Relaxed structures: CsRbTl2Hg2S4

Biaxial strain was applied to CsRbTl2Hg2S4 in the (001) plane. Positive strain is tensile. Indices refer to the conventional cell of the ordered crystal (P2). The atoms and the rest of the lattice relaxed, so that the only stress is the imposed one.

CsRbTl2Hg2S4 (P2), relaxed in r2SCAN+D4:
{"group": "P2", "cell": {"a": 7.362, "b": 5.779, "c": 7.982, "beta": 92.26}, "sites": [["Cs", "1a", 0, 0.7568, 0], ["Hg", "2e", 0.4991, 0.5009, 0.7456], ["Rb", "1b", 0, 0.2559, 0.5], ["S", "2e", 0.2548, 0.7161, 0.6306], ["S", "2e", 0.2593, 0.2767, 0.1439], ["Tl", "1c", 0.5, 0.9593, 0], ["Tl", "1d", 0.5, 0.0406, 0.5]]}

CsRbTl2Hg2S4 (P2), -0.5% biaxial strain in the (001) plane, relaxed in r2SCAN:
{"group": "P2", "cell": {"a": 7.388, "b": 5.751, "c": 8.248, "beta": 91.49}, "sites": [["Cs", "1a", 0, 0.7503, 0], ["Hg", "2e", 0.4996, 0.5002, 0.7454], ["Rb", "1b", 0, 0.2652, 0.5], ["S", "2e", 0.2573, 0.7188, 0.639], ["S", "2e", 0.2607, 0.2734, 0.1517], ["Tl", "1c", 0.5, 0.9589, 0], ["Tl", "1d", 0.5, 0.0409, 0.5]]}

CsRbTl2Hg2S4 (P2), -0.5% biaxial strain in the (001) plane, relaxed in PBEsol:
{"group": "P2", "cell": {"a": 7.292, "b": 5.7, "c": 8.014, "beta": 91.74}, "sites": [["Cs", "1a", 0, 0.7469, 0], ["Hg", "2e", 0.4994, 0.5001, 0.2541], ["Rb", "1b", 0, 0.2693, 0.5], ["S", "2e", 0.2562, 0.7217, 0.6368], ["S", "2e", 0.2579, 0.2704, 0.1479], ["Tl", "1c", 0.5, 0.9541, 0], ["Tl", "1d", 0.5, 0.0451, 0.5]]}

CsRbTl2Hg2S4 (P2), +0.5% biaxial strain in the (001) plane, relaxed in r2SCAN:
{"group": "P2", "cell": {"a": 7.463, "b": 5.809, "c": 8.138, "beta": 91.66}, "sites": [["Cs", "1a", 0, 0.7507, 0], ["Hg", "2e", 0.4997, 0.4993, 0.2543], ["Rb", "1b", 0, 0.2692, 0.5], ["S", "2e", 0.2601, 0.716, 0.6376], ["S", "2e", 0.2618, 0.2754, 0.1492], ["Tl", "1c", 0.5, 0.9605, 0], ["Tl", "1d", 0.5, 0.0384, 0.5]]}

CsRbTl2Hg2S4 (P2), +0.5% biaxial strain in the (001) plane, relaxed in PBEsol:
{"group": "P2", "cell": {"a": 7.366, "b": 5.757, "c": 7.907, "beta": 91.85}, "sites": [["Cs", "1a", 0, 0.7468, 0], ["Hg", "2e", 0.4985, 0.4991, 0.2538], ["Rb", "1b", 0, 0.274, 0.5], ["S", "2e", 0.2589, 0.2724, 0.1454], ["S", "2e", 0.2592, 0.7189, 0.6354], ["Tl", "1c", 0.5, 0.9555, 0], ["Tl", "1d", 0.5, 0.0428, 0.5]]}

CsRbTl2Hg2S4 (P2), +1% biaxial strain in the (001) plane, relaxed in r2SCAN:
{"group": "P2", "cell": {"a": 7.5, "b": 5.838, "c": 8.085, "beta": 91.73}, "sites": [["Cs", "1a", 0, 0.7505, 0], ["Hg", "2e", 0.4993, 0.4988, 0.2541], ["Rb", "1b", 0, 0.2717, 0.5], ["S", "2e", 0.2615, 0.7147, 0.6371], ["S", "2e", 0.2623, 0.2762, 0.1481], ["Tl", "1c", 0.5, 0.9612, 0], ["Tl", "1d", 0.5, 0.0371, 0.5]]}

CsRbTl2Hg2S4 (P2), +1% biaxial strain in the (001) plane, relaxed in PBEsol:
{"group": "P2", "cell": {"a": 7.402, "b": 5.785, "c": 7.853, "beta": 91.88}, "sites": [["Cs", "1a", 0, 0.7466, 0], ["Hg", "2e", 0.4981, 0.4986, 0.2536], ["Rb", "1b", 0, 0.2766, 0.5], ["S", "2e", 0.2594, 0.2734, 0.1441], ["S", "2e", 0.2607, 0.7174, 0.6347], ["Tl", "1c", 0.5, 0.9562, 0], ["Tl", "1d", 0.5, 0.0416, 0.5]]}

CsRbTl2Hg2S4 (P2), +1% biaxial strain in the (001) plane, relaxed in r2SCAN+D4:
{"group": "P2", "cell": {"a": 7.435, "b": 5.839, "c": 7.854, "beta": 92.62}, "sites": [["Cs", "1a", 0, 0.7572, 0], ["Hg", "2e", 0.4995, 0.5001, 0.7461], ["Rb", "1b", 0, 0.2592, 0.5], ["S", "2e", 0.2572, 0.7136, 0.6283], ["S", "2e", 0.2604, 0.2787, 0.1404], ["Tl", "1c", 0.5, 0.9608, 0], ["Tl", "1d", 0.5, 0.0381, 0.5]]}

CsRbTl2Hg2S4 (P2), +1% biaxial strain in the (001) plane, other dimensions held, relaxed in r2SCAN:
{"group": "P2", "cell": {"a": 7.5, "b": 5.838, "c": 8.193, "beta": 91.59}, "sites": [["Cs", "1a", 0, 0.7469, 0], ["Hg", "2e", 0.4989, 0.4984, 0.2541], ["Rb", "1b", 0, 0.2771, 0.5], ["S", "2e", 0.2625, 0.2744, 0.1512], ["S", "2e", 0.2626, 0.7161, 0.6406], ["Tl", "1c", 0.5, 0.9614, 0], ["Tl", "1d", 0.5, 0.0369, 0.5]]}

CsRbTl2Hg2S4 (P2), +1% biaxial strain in the (001) plane, other dimensions held, relaxed in PBEsol:
{"group": "P2", "cell": {"a": 7.402, "b": 5.785, "c": 7.956, "beta": 91.83}, "sites": [["Cs", "1a", 0, 0.7428, 0], ["Hg", "2e", 0.4978, 0.4982, 0.2537], ["Rb", "1b", 0, 0.2818, 0.5], ["S", "2e", 0.2598, 0.2712, 0.1476], ["S", "2e", 0.2617, 0.7194, 0.6386], ["Tl", "1c", 0.5, 0.9562, 0], ["Tl", "1d", 0.5, 0.0416, 0.5]]}
